Relaxed structures: Pt3Ag7

Films of Pt3Ag7 with (110) faces were cut to different thicknesses. Each has the bulk's composition, and bare surfaces. Indices refer to the conventional cell of the ordered crystal (Pmm2). On the cubic axes of the simpler crystal in which Ag and Pt aren't told apart, (110) is of the type {111}. The in-plane lattice was held at the bulk's, and all atoms relaxed.

Pt3Ag7 (Pmm2), relaxed in PBEsol:
{"group": "Pmm2", "cell": {"a": 2.802, "b": 4.049, "c": 14.125}, "sites": [["Ag", "1a", 0, 0, 0.3914], ["Ag", "1a", 0, 0, 0.5947], ["Ag", "1a", 0, 0, 0.7987], ["Ag", "1d", 0.5, 0.5, 0.096], ["Ag", "1d", 0.5, 0.5, 0.4914], ["Ag", "1d", 0.5, 0.5, 0.6956], ["Ag", "1d", 0.5, 0.5, 0.8993], ["Pt", "1a", 0, 0, 0.1961], ["Pt", "1a", 0, 0, 0.999], ["Pt", "1d", 0.5, 0.5, 0.2905]]}

The (110) surface of Pt3Ag7 (Pmm2), 4.6 Å film, relaxed in r2SCAN:
20
Lattice="14.2504 0 0 0 4.9795 0 0 0 15.3036" pbc="T T F"
Ag 12.861 0.781 6.316
Ag 1.395 0.844 6.44
Ag 8.727 3.341 6.397
Ag 4.336 0.903 6.497
Ag 7.309 0.883 6.462
Ag 2.803 3.374 6.46
Ag 5.797 3.39 6.488
Pt 10.131 0.829 6.571
Pt 11.498 3.288 6.558
Pt 14.197 3.301 6.582
Pt 11.498 1.833 8.746
Pt 14.197 1.821 8.722
Pt 10.131 4.293 8.733
Ag 2.803 1.748 8.844
Ag 5.797 1.731 8.816
Ag 4.336 4.219 8.806
Ag 7.309 4.239 8.842
Ag 8.727 1.78 8.906
Ag 1.395 4.278 8.864
Ag 12.861 4.341 8.988

The (110) surface of Pt3Ag7 (Pmm2), 4.6 Å film, relaxed in PBEsol:
20
Lattice="14.1247 0 0 0 4.9235 0 0 0 15.3036" pbc="T T F"
Ag 12.753 0.795 6.342
Ag 8.64 3.313 6.42
Ag 1.39 0.845 6.455
Ag 4.295 0.896 6.514
Ag 7.234 0.879 6.483
Ag 2.79 3.341 6.48
Ag 5.745 3.356 6.504
Pt 10.041 0.833 6.571
Pt 11.389 3.277 6.562
Pt 14.077 3.283 6.59
Pt 11.389 1.787 8.741
Pt 14.077 1.781 8.714
Pt 10.041 4.231 8.733
Ag 2.79 1.723 8.823
Ag 5.745 1.708 8.8
Ag 1.39 4.219 8.849
Ag 4.295 4.168 8.79
Ag 7.234 4.185 8.821
Ag 8.64 1.752 8.884
Ag 12.753 4.269 8.962

The (110) surface of Pt3Ag7 (Pmm2), 6.9 Å film, relaxed in r2SCAN:
30
Lattice="14.2504 0 0 0 4.9795 0 0 0 17.6073" pbc="T T F"
Ag 12.87 0.735 6.337
Ag 1.424 0.804 6.437
Ag 4.343 0.872 6.45
Ag 7.288 0.855 6.405
Ag 2.826 3.338 6.412
Ag 8.704 3.314 6.394
Ag 5.779 3.362 6.453
Pt 10.125 0.753 6.596
Pt 11.471 3.224 6.6
Pt 14.208 3.193 6.559
Pt 0.008 1.755 8.804
Ag 2.86 1.755 8.804
Ag 5.794 1.755 8.804
Ag 8.664 1.755 8.804
Pt 11.511 1.755 8.804
Ag 1.439 4.244 8.804
Ag 4.321 4.244 8.804
Ag 7.254 4.244 8.804
Pt 10.084 4.244 8.804
Ag 12.895 4.244 8.804
Pt 11.471 0.286 11.008
Pt 14.208 0.316 11.049
Pt 10.125 2.756 11.011
Ag 5.779 0.147 11.154
Ag 2.826 0.172 11.196
Ag 8.704 0.195 11.213
Ag 4.343 2.637 11.157
Ag 1.424 2.706 11.17
Ag 7.288 2.655 11.202
Ag 12.87 2.774 11.271

The (110) surface of Pt3Ag7 (Pmm2), 6.9 Å film, relaxed in PBEsol:
30
Lattice="14.1247 0 0 0 4.9235 0 0 0 17.6073" pbc="T T F"
Ag 12.761 0.758 6.367
Ag 7.217 0.861 6.443
Ag 2.808 3.317 6.449
Ag 8.621 3.295 6.426
Ag 1.412 0.817 6.467
Ag 4.301 0.877 6.486
Ag 5.731 3.339 6.488
Pt 10.036 0.773 6.601
Pt 11.367 3.218 6.604
Pt 14.09 3.197 6.573
Pt 0.003 1.735 8.804
Ag 2.836 1.735 8.804
Ag 5.743 1.735 8.804
Ag 8.587 1.735 8.804
Pt 11.402 1.735 8.804
Ag 1.426 4.197 8.804
Ag 4.283 4.197 8.804
Ag 7.191 4.197 8.804
Pt 10.003 4.197 8.804
Ag 12.781 4.197 8.804
Pt 11.367 0.252 11.003
Pt 14.09 0.273 11.034
Pt 10.036 2.696 11.006
Ag 5.731 0.131 11.12
Ag 4.301 2.593 11.122
Ag 1.412 2.653 11.14
Ag 2.808 0.153 11.158
Ag 8.621 0.174 11.181
Ag 7.217 2.609 11.164
Ag 12.761 2.712 11.24

The (110) surface of Pt3Ag7 (Pmm2), 9.2 Å film, relaxed in r2SCAN:
40
Lattice="14.2504 0 0 0 4.9795 0 0 0 19.9109" pbc="T T F"
Ag 12.867 0.745 6.373
Ag 1.405 0.811 6.416
Ag 4.342 0.872 6.416
Ag 7.304 0.858 6.381
Ag 2.812 3.341 6.389
Ag 8.72 3.317 6.391
Ag 5.783 3.363 6.411
Pt 10.143 0.746 6.606
Pt 11.465 3.208 6.622
Pt 14.203 3.212 6.557
Pt 0.024 1.711 8.814
Ag 2.869 1.743 8.767
Ag 5.777 1.749 8.767
Ag 8.652 1.751 8.788
Ag 1.447 4.226 8.782
Ag 4.334 4.234 8.768
Ag 7.242 4.235 8.759
Pt 10.09 4.208 8.836
Ag 12.903 4.234 8.805
Pt 11.47 1.711 8.861
Pt 11.47 0.186 11.05
Ag 5.777 0.148 11.144
Ag 8.652 0.146 11.123
Pt 0.024 0.186 11.097
Ag 2.869 0.154 11.144
Ag 4.334 2.642 11.143
Ag 12.903 2.643 11.106
Ag 1.447 2.65 11.129
Pt 10.09 2.668 11.075
Ag 7.242 2.641 11.152
Pt 10.143 1.151 13.305
Pt 11.465 3.668 13.289
Pt 14.203 3.664 13.354
Ag 4.342 1.025 13.495
Ag 7.304 1.039 13.53
Ag 1.405 1.086 13.495
Ag 12.867 1.152 13.538
Ag 2.812 3.535 13.522
Ag 5.783 3.514 13.5
Ag 8.72 3.559 13.52

The (110) surface of Pt3Ag7 (Pmm2), 9.2 Å film, relaxed in PBEsol:
40
Lattice="14.1247 0 0 0 4.9235 0 0 0 19.9109" pbc="T T F"
Ag 12.759 0.767 6.416
Ag 7.227 0.861 6.429
Ag 2.802 3.317 6.437
Ag 8.634 3.296 6.435
Ag 1.4 0.82 6.458
Ag 4.302 0.873 6.459
Ag 5.732 3.336 6.455
Pt 10.049 0.768 6.624
Pt 11.363 3.208 6.637
Pt 14.088 3.21 6.585
Pt 0.026 1.7 8.819
Ag 2.851 1.727 8.781
Ag 5.725 1.731 8.781
Ag 8.569 1.733 8.801
Ag 1.44 4.185 8.797
Ag 4.296 4.19 8.782
Ag 7.17 4.19 8.774
Pt 9.999 4.166 8.84
Ag 12.789 4.192 8.818
Pt 11.364 1.699 8.861
Ag 2.851 0.149 11.129
Ag 5.725 0.145 11.13
Ag 8.569 0.143 11.11
Pt 0.026 0.176 11.092
Pt 11.364 0.177 11.05
Ag 1.44 2.614 11.114
Ag 4.296 2.61 11.129
Ag 7.17 2.609 11.137
Pt 9.999 2.634 11.071
Ag 12.789 2.607 11.093
Pt 10.049 1.108 13.286
Pt 11.363 3.591 13.274
Pt 14.088 3.59 13.326
Ag 4.302 1.003 13.452
Ag 7.227 1.015 13.482
Ag 1.4 1.056 13.453
Ag 12.759 1.109 13.495
Ag 2.802 3.482 13.474
Ag 5.732 3.463 13.456
Ag 8.634 3.503 13.476
